TiPtCu2 (I4/mmm)

This crystal was modelled from TiRhCu2 (I4/mmm) by replacing Rh by Pt.

The geometry is from r2SCAN (our DFT code, 500 eV cutoff) under symmetry constraints. Values from PBEsol (our DFT code) follow a separate relaxation.

Computing times, on virtual CPUs of a shared AMD EPYC server
Method | k-points | One run
r2SCAN (our DFT code) | 10×10×10 | 31 s on 1 CPU
PBEsol (our DFT code) | 10×10×10 | 24 s on 1 CPU
OFR2 (VASP) | 10×10×10 | not given
SCAN (GPAW) | 10×10×10 | not given
HSE06 (our DFT code) | 8×8×8 | 33 s on 4 CPUs
HISS+SOC (our DFT code) | 8×8×8 | 78 s on 12 CPUs
One run is the wall time to compute the 4-atom cell from scratch, at fixed geometry with those k-points, plus any analysis of its bands, orbitals and charges, which differs between methods.

The plasma energy is the unscreened one, from the bands' slopes on the Fermi surface, which was sampled on a fine grid of its own, and not on the k-mesh. It is not the plasmon's energy, which is shifted by transitions between bands. Among metals that have been measured, Drude fits to optical data mostly come within 10% of such values for simple and noble metals. They are up to about 40% lower for transition metals and their compounds, and lower still for strongly correlated ones. The mean over directions is a root mean square, and can be far from the value in any one direction: here the values in the basal plane and along c differ by a factor of up to 1.6. Spin-orbit coupling can matter with Pt: in tests on metals with 5d elements, it lowered the plasma energy by 5% typically and 17% at most. The resistivity is only the part that phonons cause in a perfect, ordered crystal, by the Boltzmann equation with harmonic phonons and no thermal expansion. In tests, half of 74 compounds measured 1.1 to 2 times r2SCAN's value, or 1.2 to 2.1 times PBEsol's, in part from their defects. A quarter measured more, carbides often several times as much, and a few about a third less than was computed. Spin-orbit coupling is left out, and can matter with Pt: in tests with Ta, W, Re, Ir and Pt, leaving it out put the resistivity 4 to 36% low. The mean over directions is the inverse of the mean conductivity, and is near a polycrystal's value.

data_TiPtCu2
_symmetry_space_group_name_H-M 'I4/mmm'
_symmetry_Int_Tables_number 139
_cell_length_a 3.74
_cell_length_b 3.74
_cell_length_c 7.701
_cell_angle_alpha 90
_cell_angle_beta 90
_cell_angle_gamma 90
loop_
_atom_site_label
_atom_site_fract_x
_atom_site_fract_y
_atom_site_fract_z
Ti1 0 0 0
Cu1 0 0.5 0.25
Pt1 0 0 0.5

Method | Formation energy (eV/atom) | Volume per atom (Å³) | Resistivity from phonons at 300 K (mean over directions), in μΩ cm | Drude plasma energy (mean over directions), in eV
r2SCAN | −0.463 | 13.46 | 46.3 | 4.56
PBEsol | −0.443 | 13.25 | 40.4 | 4.45

It has no band gap in r2SCAN. It has none in HSE06 or HISS+SOC either.

At 0 K, r2SCAN finds no imaginary vibration in a supercell of 256 atoms.